Crystal record: NbWS4 (Amm2)

The starting structure is a calculated one from the Open Quantum Materials Database.

The geometry is from r2SCAN+D3(BJ) (our DFT code, 500 eV cutoff) under symmetry constraints. Single-point runs followed with RPA@r2SCAN (VASP). Values from rVV10 (our DFT code) and BEEF-vdW (VASP) follow a separate relaxation.

Computing times, on virtual CPUs of a shared AMD EPYC server
Method | k-points | One run
r2SCAN+D3(BJ) (our DFT code) | 3×12×12 | 66 s on 1 CPU
r2SCAN+D3(BJ) (VASP) | 3×12×12 | not given
rVV10 (our DFT code) | 3×12×12 | 43 s on 1 CPU
BEEF-vdW (VASP) | 3×12×12 | not given
r2SCAN+SOC (VASP) | 3×12×12 | not given
r2SCAN+rVV10 (VASP) | 3×12×12 | not given
HSE06+D3(BJ) (our DFT code) | 3×10×10 | 74 s on 2 CPUs
RPA@r2SCAN (VASP) | n/a | not given
PBEsol+DMFT (w2dynamics) | 12×12×4 | not given
One run is the wall time to compute the 6-atom cell from scratch, at fixed geometry with those k-points, plus any analysis of its bands, orbitals and charges, which differs between methods. The RPA's time for a cell covers about twenty starts of its program, on the primitive cell and several k-meshes, which count as one run. DMFT's k-points and times are for primitive cells, which can have fewer atoms, and one run covers its bands and all the iterations of its loop.

The formation energy's elemental references include the S8 molecule. The RPA's numerical error is about 5 meV per atom in a crystal with a clear gap and 15 in one without, or at times three times that, so it doesn't resolve smaller differences. BEEF-vdW is a GGA with nonlocal correlation for dispersion forces, fitted with surface chemistry in mind. The density of states is a broadened average over interpolated bands, and can be 20% or more from the value at the Fermi level itself.

Formation energy (eV/atom): r2SCAN+D3(BJ) gives −1.118, rVV10 gives −1.016, RPA@r2SCAN gives −1.084, BEEF-vdW gives −0.948
Volume per atom (Å³): r2SCAN+D3(BJ) gives 18.75, rVV10 gives 19.37, BEEF-vdW gives 20.30
Density of states at E_F (states/eV per atom): r2SCAN+D3(BJ) gives 0.43, rVV10 gives 0.47, BEEF-vdW gives 0.48
Highest phonon at Γ (cm⁻¹): r2SCAN+D3(BJ) gives 424, rVV10 gives 399

It has no band gap in r2SCAN+D3(BJ), and the states at the Fermi level are mainly Nb d and S p. Dynamical mean-field theory (PBEsol+DMFT in w2dynamics; U = 3 eV and J = 0.48 eV on Nb d; a static U of 3 eV on S p) describes the paramagnet at 600 K. Such results depend on U and J, and some true Mott insulators stay metals. The paramagnet is a Fermi liquid. It has a mass enhancement of 1.1 and no large unscreened d moment.

At 0 K, r2SCAN+D3(BJ) finds a vibration that is very soft or unstable. The hybrid HSE06+D3(BJ) in our DFT code relaxes the crystal into a higher symmetry, or very nearly so.

The crystal is orthorhombic, Amm2 (No. 38), with a = 12.304 Å, b = 3.258 Å, c = 5.614 Å. Its sites are S 4c (0.1283, 0, 0.334), 4c (0.3757, 0, 0.833); Nb 2a (0, 0, 0.999); W 2b (1/2, 0, 0.499).